Relaxed structures: CsAgO

Hydrostatic pressure was applied to CsAgO. The atoms and the lattice relaxed at each pressure.

CsAgO (I4/mmm), relaxed in PBEsol (Quantum ESPRESSO):
{"group": "I4/mmm", "cell": {"a": 10.118, "c": 6.12}, "sites": [["Ag", "8h", 0.1422, 0.1422, 0], ["Cs", "8j", 0, 0.3061, 0.5], ["O", "8i", 0, 0.2844, 0]]}

CsAgO (I4/mmm), at 2 GPa, relaxed in PBEsol (Quantum ESPRESSO):
{"group": "I4/mmm", "cell": {"a": 9.853, "c": 6.002}, "sites": [["Ag", "8h", 0.145, 0.145, 0], ["Cs", "8j", 0, 0.2983, 0.5], ["O", "8i", 0, 0.2907, 0]]}

CsAgO (I4/mmm), at 4 GPa, relaxed in PBEsol (Quantum ESPRESSO):
{"group": "I4/mmm", "cell": {"a": 9.647, "c": 5.909}, "sites": [["Ag", "8h", 0.1472, 0.1472, 0], ["Cs", "8j", 0, 0.2917, 0.5], ["O", "8i", 0, 0.2959, 0]]}

CsAgO (I4/mmm), at 6 GPa, relaxed in PBEsol (Quantum ESPRESSO):
{"group": "I4/mmm", "cell": {"a": 9.485, "c": 5.828}, "sites": [["Ag", "8h", 0.1489, 0.1489, 0], ["Cs", "8j", 0, 0.2864, 0.5], ["O", "8i", 0, 0.3002, 0]]}
